Relaxed structures: InGaSe2

Biaxial strain was applied to InGaSe2 in the (001) plane. Positive strain is tensile. The atoms and the rest of the lattice relaxed, so that the only stress is the imposed one.

InGaSe2 (I4/mcm), unstable to distortion according to a learned potential, relaxed in optPBE-vdW (VASP):
{"group": "I4/mcm", "cell": {"a": 8.189, "c": 6.475}, "sites": [["Ga", "4b", 0, 0.5, 0.25], ["In", "4a", 0, 0, 0.25], ["Se", "8h", 0.1622, 0.3378, 0.5]]}

InGaSe2 (I4/mcm), unstable to distortion according to a learned potential, relaxed in HSE06 (our DFT code):
{"group": "I4/mcm", "cell": {"a": 8.126, "c": 6.37}, "sites": [["Ga", "4b", 0, 0.5, 0.25], ["In", "4a", 0, 0, 0.25], ["Se", "8h", 0.1603, 0.3397, 0.5]]}

InGaSe2 (I4/mcm), unstable to distortion according to a learned potential, relaxed in HSEsol+SOC (our DFT code):
{"group": "I4/mcm", "cell": {"a": 7.95, "c": 6.281}, "sites": [["Ga", "4b", 0, 0.5, 0.25], ["In", "4a", 0, 0, 0.25], ["Se", "8h", 0.1635, 0.3365, 0.5]]}

InGaSe2 (I4/mcm), +1.2% biaxial strain in the (001) plane, relaxed in r2SCAN (our DFT code):
{"group": "I4/mcm", "cell": {"a": 8.218, "c": 6.302}, "sites": [["Ga", "4b", 0, 0.5, 0.25], ["In", "4a", 0, 0, 0.25], ["Se", "8h", 0.1596, 0.3404, 0.5]]}

InGaSe2 (I4/mcm), +1.2% biaxial strain in the (001) plane, relaxed in PBEsol (our DFT code):
{"group": "I4/mcm", "cell": {"a": 8.003, "c": 6.249}, "sites": [["Ga", "4b", 0, 0.5, 0.25], ["In", "4a", 0, 0, 0.25], ["Se", "8h", 0.1653, 0.3347, 0.5]]}

InGaSe2 (I4/mcm), +1.2% biaxial strain in the (001) plane, relaxed in optPBE-vdW (VASP):
{"group": "I4/mcm", "cell": {"a": 8.287, "c": 6.448}, "sites": [["Ga", "4b", 0, 0.5, 0.25], ["In", "4a", 0, 0, 0.25], ["Se", "8h", 0.1609, 0.3391, 0.5]]}

InGaSe2 (I4/mcm), +1.2% biaxial strain in the (001) plane, relaxed in HSE06 (our DFT code):
{"group": "I4/mcm", "cell": {"a": 8.222, "c": 6.347}, "sites": [["Ga", "4b", 0, 0.5, 0.25], ["In", "4a", 0, 0, 0.25], ["Se", "8h", 0.1589, 0.3411, 0.5]]}

InGaSe2 (I4/mcm), +1.2% biaxial strain in the (001) plane, relaxed in HSEsol+SOC (our DFT code):
{"group": "I4/mcm", "cell": {"a": 8.046, "c": 6.253}, "sites": [["Ga", "4b", 0, 0.5, 0.25], ["In", "4a", 0, 0, 0.25], ["Se", "8h", 0.1622, 0.3378, 0.5]]}

InGaSe2 (I4/mcm), +2.4% biaxial strain in the (001) plane, relaxed in r2SCAN (our DFT code):
{"group": "I4/mcm", "cell": {"a": 8.316, "c": 6.276}, "sites": [["Ga", "4b", 0, 0.5, 0.25], ["In", "4a", 0, 0, 0.25], ["Se", "8h", 0.1583, 0.3417, 0.5]]}

InGaSe2 (I4/mcm), +2.4% biaxial strain in the (001) plane, relaxed in PBEsol (our DFT code):
{"group": "I4/mcm", "cell": {"a": 8.098, "c": 6.22}, "sites": [["Ga", "4b", 0, 0.5, 0.25], ["In", "4a", 0, 0, 0.25], ["Se", "8h", 0.164, 0.336, 0.5]]}

InGaSe2 (I4/mcm), +2.4% biaxial strain in the (001) plane, relaxed in optPBE-vdW (VASP):
{"group": "I4/mcm", "cell": {"a": 8.385, "c": 6.423}, "sites": [["Ga", "4b", 0, 0.5, 0.25], ["In", "4a", 0, 0, 0.25], ["Se", "8h", 0.1595, 0.3405, 0.5]]}

InGaSe2 (I4/mcm), +2.4% biaxial strain in the (001) plane, relaxed in HSE06 (our DFT code):
{"group": "I4/mcm", "cell": {"a": 8.32, "c": 6.326}, "sites": [["Ga", "4b", 0, 0.5, 0.25], ["In", "4a", 0, 0, 0.25], ["Se", "8h", 0.1575, 0.3425, 0.5]]}

InGaSe2 (I4/mcm), +2.4% biaxial strain in the (001) plane, relaxed in HSEsol+SOC (our DFT code):
{"group": "I4/mcm", "cell": {"a": 8.141, "c": 6.227}, "sites": [["Ga", "4b", 0, 0.5, 0.25], ["In", "4a", 0, 0, 0.25], ["Se", "8h", 0.1609, 0.3391, 0.5]]}

InGaSe2 (I4/mcm), +3.6% biaxial strain in the (001) plane, relaxed in r2SCAN (our DFT code):
{"group": "I4/mcm", "cell": {"a": 8.413, "c": 6.251}, "sites": [["Ga", "4b", 0, 0.5, 0.25], ["In", "4a", 0, 0, 0.25], ["Se", "8h", 0.1569, 0.3431, 0.5]]}

InGaSe2 (I4/mcm), +3.6% biaxial strain in the (001) plane, relaxed in PBEsol (our DFT code):
{"group": "I4/mcm", "cell": {"a": 8.192, "c": 6.195}, "sites": [["Ga", "4b", 0, 0.5, 0.25], ["In", "4a", 0, 0, 0.25], ["Se", "8h", 0.1626, 0.3374, 0.5]]}

InGaSe2 (I4/mcm), +3.6% biaxial strain in the (001) plane, relaxed in optPBE-vdW (VASP):
{"group": "I4/mcm", "cell": {"a": 8.483, "c": 6.4}, "sites": [["Ga", "4b", 0, 0.5, 0.25], ["In", "4a", 0, 0, 0.25], ["Se", "8h", 0.1582, 0.3418, 0.5]]}

InGaSe2 (I4/mcm), +3.6% biaxial strain in the (001) plane, relaxed in HSE06 (our DFT code):
{"group": "I4/mcm", "cell": {"a": 8.417, "c": 6.307}, "sites": [["Ga", "4b", 0, 0.5, 0.25], ["In", "4a", 0, 0, 0.25], ["Se", "8h", 0.1561, 0.3439, 0.5]]}

InGaSe2 (I4/mcm), +3.6% biaxial strain in the (001) plane, relaxed in HSEsol+SOC (our DFT code):
{"group": "I4/mcm", "cell": {"a": 8.236, "c": 6.203}, "sites": [["Ga", "4b", 0, 0.5, 0.25], ["In", "4a", 0, 0, 0.25], ["Se", "8h", 0.1595, 0.3405, 0.5]]}

InGaSe2 (I4/mcm), +3.6% biaxial strain in the (001) plane, other dimensions held, relaxed in r2SCAN (our DFT code):
{"group": "I4/mcm", "cell": {"a": 8.413, "c": 6.329}, "sites": [["Ga", "4b", 0, 0.5, 0.25], ["In", "4a", 0, 0, 0.25], ["Se", "8h", 0.1561, 0.3439, 0.5]]}

InGaSe2 (I4/mcm), +3.6% biaxial strain in the (001) plane, other dimensions held, relaxed in PBEsol (our DFT code):
{"group": "I4/mcm", "cell": {"a": 8.192, "c": 6.28}, "sites": [["Ga", "4b", 0, 0.5, 0.25], ["In", "4a", 0, 0, 0.25], ["Se", "8h", 0.1616, 0.3384, 0.5]]}

InGaSe2 (I4/mcm), +3.6% biaxial strain in the (001) plane, other dimensions held, relaxed in optPBE-vdW (VASP):
{"group": "I4/mcm", "cell": {"a": 8.483, "c": 6.475}, "sites": [["Ga", "4b", 0, 0.5, 0.25], ["In", "4a", 0, 0, 0.25], ["Se", "8h", 0.1574, 0.3426, 0.5]]}

InGaSe2 (I4/mcm), +3.6% biaxial strain in the (001) plane, other dimensions held, relaxed in HSE06 (our DFT code):
{"group": "I4/mcm", "cell": {"a": 8.417, "c": 6.37}, "sites": [["Ga", "4b", 0, 0.5, 0.25], ["In", "4a", 0, 0, 0.25], ["Se", "8h", 0.1554, 0.3446, 0.5]]}

InGaSe2 (I4/mcm), +3.6% biaxial strain in the (001) plane, other dimensions held, relaxed in HSEsol+SOC (our DFT code):
{"group": "I4/mcm", "cell": {"a": 8.236, "c": 6.281}, "sites": [["Ga", "4b", 0, 0.5, 0.25], ["In", "4a", 0, 0, 0.25], ["Se", "8h", 0.1586, 0.3414, 0.5]]}
